Relaxed structures: La2Pd6P

Films of La2Pd6P with (0001) faces were cut to different thicknesses. Each has the bulk's composition, and bare surfaces. Indices refer to the conventional cell of the ordered crystal (R-3m). The in-plane lattice was held at the bulk's, and all atoms relaxed.

La2Pd6P (R-3m), relaxed in PBEsol:
{"group": "R-3m", "cell": {"a": 5.741, "c": 16.987}, "sites": [["La", "6c", 0, 0, 0.268], ["P", "3a", 0, 0, 0], ["Pd", "18h", 0.0049, 0.5025, 0.2324]]}

La2Pd6P (R-3m), relaxed in r2SCAN+SOC:
{"group": "R-3m", "cell": {"a": 5.816, "c": 17.088}, "sites": [["La", "6c", 0, 0, 0.267], ["P", "3a", 0, 0, 0], ["Pd", "18h", 0.0057, 0.5028, 0.2327]]}

The (0001) surface of La2Pd6P (R-3m), 5.7 Å film, relaxed in r2SCAN:
9
Lattice="5.8189 0 0 -2.9094 5.0393 0 0 0 16.4298" pbc="T T F"
Pd -1.371 2.568 6.693
Pd 1.371 2.568 6.693
Pd 0 4.942 6.693
La 0 0 7.002
P 2.909 1.68 8.215
La 0 3.36 9.428
Pd 1.371 0.791 9.736
Pd 4.448 0.791 9.736
Pd 2.909 3.456 9.736

The (0001) surface of La2Pd6P (R-3m), 5.7 Å film, relaxed in PBEsol:
9
Lattice="5.7403 0 0 -2.8702 4.9712 0 0 0 16.4298" pbc="T T F"
Pd -1.361 2.529 6.679
Pd 1.361 2.529 6.679
Pd 0 4.885 6.679
La 0 0 7.057
P 2.87 1.657 8.215
La 0 3.314 9.373
Pd 1.361 0.786 9.751
Pd 4.38 0.786 9.751
Pd 2.87 3.4 9.751

The (0001) surface of La2Pd6P (R-3m), 5.7 Å film, relaxed in r2SCAN+SOC:
9
Lattice="5.8159 0 0 -2.908 5.0368 0 0 0 16.4298" pbc="T T F"
Pd -1.372 2.566 6.688
Pd 1.372 2.566 6.688
Pd 0 4.942 6.688
La 0 0 7.009
P 2.908 1.679 8.215
La 0 3.358 9.421
Pd 1.372 0.792 9.742
Pd 4.444 0.792 9.742
Pd 2.908 3.453 9.742

The (0001) surface of La2Pd6P (R-3m), 11.3 Å film, relaxed in r2SCAN:
18
Lattice="5.8189 0 0 -2.9094 5.0393 0 0 0 22.0913" pbc="T T F"
Pd -1.389 2.558 6.66
Pd 1.389 2.558 6.66
Pd 0 4.963 6.66
La 0 0 7.079
P 2.909 1.68 8.272
La 0 3.36 9.377
Pd 1.408 0.813 9.903
Pd 4.411 0.813 9.903
Pd 2.909 3.413 9.903
Pd 0 1.626 12.189
Pd -1.501 4.226 12.189
Pd 1.501 4.226 12.189
La 2.909 1.68 12.715
P 0 3.36 13.819
La 0 0 15.012
Pd 2.909 0.076 15.431
Pd 1.521 2.482 15.431
Pd 4.298 2.482 15.431

The (0001) surface of La2Pd6P (R-3m), 11.3 Å film, relaxed in PBEsol:
18
Lattice="5.7403 0 0 -2.8702 4.9712 0 0 0 22.0913" pbc="T T F"
Pd -1.379 2.518 6.652
Pd 1.379 2.518 6.652
Pd 0 4.906 6.652
La 0 0 7.15
P 2.87 1.657 8.272
La 0 3.314 9.36
Pd 1.399 0.808 9.92
Pd 4.341 0.808 9.92
Pd 2.87 3.356 9.92
Pd 0 1.616 12.171
Pd -1.471 4.163 12.171
Pd 1.471 4.163 12.171
La 2.87 1.657 12.731
P 0 3.314 13.82
La 0 0 14.942
Pd 2.87 0.065 15.439
Pd 1.492 2.453 15.439
Pd 4.249 2.453 15.439

The (0001) surface of La2Pd6P (R-3m), 11.3 Å film, relaxed in r2SCAN+SOC:
18
Lattice="5.8159 0 0 -2.908 5.0368 0 0 0 22.0913" pbc="T T F"
Pd -1.389 2.556 6.655
Pd 1.389 2.556 6.655
Pd 0 4.962 6.655
La 0 0 7.08
P 2.908 1.679 8.269
La 0 3.358 9.372
Pd 1.409 0.813 9.904
Pd 4.407 0.813 9.904
Pd 2.908 3.41 9.904
Pd 0 1.626 12.188
Pd -1.499 4.224 12.188
Pd 1.499 4.224 12.188
La 2.908 1.679 12.719
P 0 3.358 13.822
La 0 0 15.011
Pd 2.908 0.075 15.437
Pd 1.519 2.481 15.437
Pd 4.297 2.481 15.437

The (0001) surface of La2Pd6P (R-3m), 17.0 Å film, relaxed in r2SCAN:
27
Lattice="5.8189 0 0 -2.9094 5.0393 0 0 0 27.7527" pbc="T T F"
Pd -1.392 2.556 6.639
Pd 1.392 2.556 6.639
Pd 0 4.967 6.639
La 0 0 7.08
P 2.909 1.68 8.265
La 0 3.36 9.332
Pd 1.412 0.815 9.912
Pd 4.407 0.815 9.912
Pd 2.909 3.409 9.912
Pd 0 1.644 12.182
Pd -1.485 4.217 12.182
Pd 1.485 4.217 12.182
La 2.909 1.68 12.704
P 0 3.36 13.876
La 0 0 15.049
Pd 2.909 0.035 15.57
Pd 1.485 2.502 15.57
Pd 4.333 2.502 15.57
Pd 1.498 0.865 17.841
Pd 4.321 0.865 17.841
Pd 2.909 3.31 17.841
La 0 3.36 18.42
P 0 0 19.488
La 2.909 1.68 20.673
Pd 0 1.752 21.114
Pd -1.392 4.163 21.114
Pd 1.392 4.163 21.114

The (0001) surface of La2Pd6P (R-3m), 17.0 Å film, relaxed in PBEsol:
27
Lattice="5.7403 0 0 -2.8702 4.9712 0 0 0 27.7527" pbc="T T F"
Pd -1.38 2.518 6.641
Pd 1.38 2.518 6.641
Pd 0 4.907 6.641
La 0 0 7.149
P 2.87 1.657 8.267
La 0 3.314 9.329
Pd 1.401 0.809 9.926
Pd 4.339 0.809 9.926
Pd 2.87 3.354 9.926
Pd 0 1.631 12.17
Pd -1.458 4.156 12.17
Pd 1.458 4.156 12.17
La 2.87 1.657 12.741
P 0 3.314 13.876
La 0 0 15.011
Pd 2.87 0.026 15.583
Pd 1.458 2.472 15.583
Pd 4.282 2.472 15.583
Pd 1.469 0.848 17.826
Pd 4.271 0.848 17.826
Pd 2.87 3.275 17.826
La 0 3.314 18.424
P 0 0 19.485
La 2.87 1.657 20.604
Pd 0 1.721 21.112
Pd -1.38 4.111 21.112
Pd 1.38 4.111 21.112

The (0001) surface of La2Pd6P (R-3m), 17.0 Å film, relaxed in r2SCAN+SOC:
27
Lattice="5.8159 0 0 -2.908 5.0368 0 0 0 27.7527" pbc="T T F"
Pd -1.392 2.554 6.63
Pd 1.392 2.554 6.63
Pd 0 4.965 6.63
La 0 0 7.078
P 2.908 1.679 8.258
La 0 3.358 9.326
Pd 1.412 0.815 9.908
Pd 4.403 0.815 9.908
Pd 2.908 3.406 9.908
Pd 0 1.645 12.178
Pd -1.484 4.214 12.178
Pd 1.484 4.214 12.178
La 2.908 1.679 12.708
P 0 3.358 13.876
La 0 0 15.044
Pd 2.908 0.034 15.575
Pd 1.484 2.501 15.575
Pd 4.332 2.501 15.575
Pd 1.495 0.863 17.844
Pd 4.32 0.863 17.844
Pd 2.908 3.31 17.844
La 0 3.358 18.427
P 0 0 19.495
La 2.908 1.679 20.675
Pd 0 1.75 21.123
Pd -1.392 4.162 21.123
Pd 1.392 4.162 21.123

The (0001) surface of La2Pd6P (R-3m), 22.6 Å film, relaxed in r2SCAN:
36
Lattice="5.8189 0 0 -2.9094 5.0393 0 0 0 33.4141" pbc="T T F"
Pd -1.39 2.557 6.617
Pd 1.39 2.557 6.617
Pd 0 4.965 6.617
La 0 0 7.05
P 2.909 1.68 8.236
La 0 3.36 9.317
Pd 1.411 0.815 9.88
Pd 4.407 0.815 9.88
Pd 2.909 3.409 9.88
Pd 0 1.646 12.154
Pd -1.484 4.216 12.154
Pd 1.484 4.216 12.154
La 2.909 1.68 12.69
P 0 3.36 13.861
La 0 0 14.998
Pd 2.909 0.03 15.577
Pd 1.481 2.505 15.577
Pd 4.338 2.505 15.577
Pd 1.481 0.855 17.837
Pd 4.338 0.855 17.837
Pd 2.909 3.329 17.837
La 0 3.36 18.416
P 0 0 19.553
La 2.909 1.68 20.724
Pd 0 1.714 21.261
Pd -1.425 4.183 21.261
Pd 1.425 4.183 21.261
Pd -1.411 2.545 23.534
Pd 1.411 2.545 23.534
Pd 0 4.989 23.534
La 0 0 24.097
P 2.909 1.68 25.178
La 0 3.36 26.364
Pd 1.39 0.803 26.797
Pd 4.429 0.803 26.797
Pd 2.909 3.434 26.797

The (0001) surface of La2Pd6P (R-3m), 22.6 Å film, relaxed in PBEsol:
36
Lattice="5.7403 0 0 -2.8702 4.9712 0 0 0 33.4141" pbc="T T F"
Pd -1.378 2.518 6.638
Pd 1.378 2.518 6.638
Pd 0 4.906 6.638
La 0 0 7.143
P 2.87 1.657 8.261
La 0 3.314 9.33
Pd 1.401 0.809 9.918
Pd 4.339 0.809 9.918
Pd 2.87 3.354 9.918
Pd 0 1.63 12.162
Pd -1.458 4.156 12.162
Pd 1.458 4.156 12.162
La 2.87 1.657 12.739
P 0 3.314 13.873
La 0 0 14.982
Pd 2.87 0.024 15.589
Pd 1.455 2.474 15.589
Pd 4.285 2.474 15.589
Pd 1.455 0.84 17.825
Pd 4.285 0.84 17.825
Pd 2.87 3.291 17.825
La 0 3.314 18.433
P 0 0 19.541
La 2.87 1.657 20.675
Pd 0 1.684 21.252
Pd -1.412 4.129 21.252
Pd 1.412 4.129 21.252
Pd -1.401 2.505 23.496
Pd 1.401 2.505 23.496
Pd 0 4.932 23.496
La 0 0 24.084
P 2.87 1.657 25.153
La 0 3.314 26.271
Pd 1.378 0.796 26.776
Pd 4.362 0.796 26.776
Pd 2.87 3.38 26.776

The (0001) surface of La2Pd6P (R-3m), 22.6 Å film, relaxed in r2SCAN+SOC:
36
Lattice="5.8159 0 0 -2.908 5.0368 0 0 0 33.4141" pbc="T T F"
Pd -1.391 2.555 6.612
Pd 1.391 2.555 6.612
Pd 0 4.964 6.612
La 0 0 7.05
P 2.908 1.679 8.234
La 0 3.358 9.311
Pd 1.412 0.815 9.881
Pd 4.404 0.815 9.881
Pd 2.908 3.407 9.881
Pd 0 1.646 12.151
Pd -1.483 4.214 12.151
Pd 1.483 4.214 12.151
La 2.908 1.679 12.695
P 0 3.358 13.86
La 0 0 14.996
Pd 2.908 0.029 15.578
Pd 1.479 2.504 15.578
Pd 4.337 2.504 15.578
Pd 1.479 0.854 17.836
Pd 4.337 0.854 17.836
Pd 2.908 3.329 17.836
La 0 3.358 18.419
P 0 0 19.554
La 2.908 1.679 20.72
Pd 0 1.712 21.263
Pd -1.425 4.181 21.263
Pd 1.425 4.181 21.263
Pd -1.412 2.543 23.533
Pd 1.412 2.543 23.533
Pd 0 4.988 23.533
La 0 0 24.103
P 2.908 1.679 25.18
La 0 3.358 26.364
Pd 1.391 0.803 26.802
Pd 4.425 0.803 26.802
Pd 2.908 3.431 26.802
